Relaxed structures: In7Te10

In In7Te10, one Te atom in 20 (site 4 of 5) was replaced by Cu or Pb. All runs used one cell of 34 atoms, in which the atoms and the lattice relaxed.

Cu substituting for Te (site 4 of 5) in In7Te10 (R32), 1 in 20, relaxed in r2SCAN:
34
Lattice="7.5114 4.2373 6.5277 -7.6043 4.4659 6.484 0.1457 -8.3292 6.2519" pbc="T T T"
In -0.086 0.159 1.341
In 2.223 -1.243 5.015
Te -3.761 1.533 5.104
Te 1.077 -3.84 5.171
In -2.318 -0.906 5.181
In 0.21 2.621 5.235
Te 3.049 2.672 5.324
Te 0.068 0.036 6.383
Te -1.508 4.314 6.583
In -4.262 1.515 7.925
In 1.744 -4.037 7.976
In 3.177 3.199 8.137
Te -4.967 4.268 8.743
Te -0.491 -5.648 8.776
Te 5.748 2.428 9.063
Te -2.42 0.293 9.544
Te 1.323 -1.842 9.639
Te 1.195 2.239 9.769
Te 5.755 -2.244 10.07
Te -5.004 -3.429 10.22
Te -0.895 6.168 10.476
In 3.286 -2.789 11.294
In -4.075 -0.988 11.415
In 1.194 4.473 11.373
Te -0.186 0.253 12.885
Te 4.319 1.032 12.893
Te -3.026 3.393 12.869
Cu -3.976 -1.519 14.026
Te 3.164 -2.282 14.089
In 0.319 -2.233 14.09
In -2.738 0.884 14.121
In 1.949 1.709 14.13
Te 0.776 4.284 14.186
In -0.084 0.403 17.815

Cu substituting for Te (site 4 of 5) in In7Te10 (R32), 1 in 20, relaxed in PBEsol:
34
Lattice="7.3324 4.1579 6.3517 -7.4236 4.2773 6.3779 0.0572 -8.0873 6.1255" pbc="T T T"
In -0.139 0.169 1.327
In 2.124 -1.177 4.914
Te -3.702 1.462 4.941
Te 1.045 -3.788 5.018
In -2.27 -0.96 5.065
In 0.119 2.588 5.117
Te 2.955 2.615 5.088
Te 0.019 0.048 6.366
In -4.095 1.437 7.767
In 1.606 -3.968 7.87
In 3.1 3.021 7.911
Te -0.76 -5.437 8.589
Te -4.84 4.166 8.585
Te 5.663 2.242 8.82
Te 1.092 -1.694 9.436
Te -2.227 0.223 9.374
Te 1.074 2.089 9.515
Te 5.571 -1.984 9.785
Te -4.87 -3.45 10.07
Te -1.045 6.023 10.223
In 3.132 -2.582 11.042
In 1.064 4.334 11.114
In -3.859 -1.052 11.298
Te -1.614 -3.811 12.528
Te -0.185 0.284 12.475
Te 4.217 0.845 12.502
Te -2.946 3.338 12.635
In 0.2 -2.157 13.78
In -2.699 0.804 13.828
In 1.93 1.621 13.821
Te 3.033 -2.214 13.861
Cu -3.871 -1.558 13.936
Te 0.743 4.168 13.938
In -0.161 0.44 17.426

Pb substituting for Te (site 4 of 5) in In7Te10 (R32), 1 in 20, relaxed in r2SCAN:
34
Lattice="7.4997 4.6373 6.3605 -7.4981 4.3572 6.5503 -0.242 -8.7757 6.3057" pbc="T T T"
In 0.083 0.003 1.337
In 0.234 2.715 5.122
In -2.246 -0.92 5.174
Te 3.069 2.764 5.156
In 2.108 -1.4 5.262
Te -3.873 1.35 5.371
Te 1.101 -4.066 5.468
Te -3.027 -3.346 6.386
Te 0.02 0.179 6.423
In -0.482 -3.751 7.818
In 3.18 3.479 7.948
In -4.48 0.971 8.196
Te -1.14 -6.324 8.868
Te 5.756 2.766 8.908
Te -4.924 3.658 9.063
Te 0.828 -2.024 9.569
Te -2.443 -0.223 9.577
Te 1.3 2.41 9.654
Te -5.117 -4.009 10.25
Te 5.459 -2.214 10.172
Te -0.753 6.502 10.269
In 2.921 -3.206 10.963
In 1.151 4.643 11.262
In -3.515 -1.938 11.556
Te -1.626 -4.141 12.712
Te -0.152 0.311 12.766
Te -3.021 3.65 12.949
Te 2.839 -2.495 13.788
In 0.049 -2.24 13.91
In -2.697 1.102 14.042
Te 0.615 4.184 14.045
Pb -4.649 -1.121 14.121
In 1.942 1.675 14.081
In -0.216 0.249 17.743

Pb substituting for Te (site 4 of 5) in In7Te10 (R32), 1 in 20, relaxed in PBEsol:
34
Lattice="7.3354 4.4814 6.2458 -7.355 4.2696 6.4143 -0.1935 -8.5632 6.2012" pbc="T T T"
In 0.14 -0.001 1.306
In 0.244 2.633 5.01
Te 3.066 2.642 4.996
In -2.183 -0.883 5.059
In 2.087 -1.337 5.184
Te -3.789 1.391 5.233
Te 1.113 -4.004 5.312
Te -3.011 -3.326 6.162
Te 4.446 -0.619 6.335
Te 0.021 0.175 6.423
In -0.517 -3.648 7.624
In 3.141 3.327 7.794
In -4.342 0.985 8.054
Te -1.16 -6.203 8.707
Te 5.705 2.572 8.737
Te -4.715 3.685 8.9
Te 0.733 -1.957 9.45
Te -2.302 -0.292 9.383
Te 1.296 2.221 9.52
Te -4.932 -3.993 10.018
Te 5.45 -2.08 9.991
Te -0.861 6.306 10.057
In 2.92 -3.107 10.746
In 1.081 4.502 11.055
In -3.424 -1.927 11.403
Te -0.169 0.299 12.419
Te -1.628 -4.122 12.537
Te 2.842 -2.431 13.579
In 0.061 -2.203 13.641
In -2.636 1.074 13.8
In 1.884 1.633 13.805
Te 0.538 4.114 13.839
Pb -4.628 -1.106 13.938
In -0.177 0.215 17.397
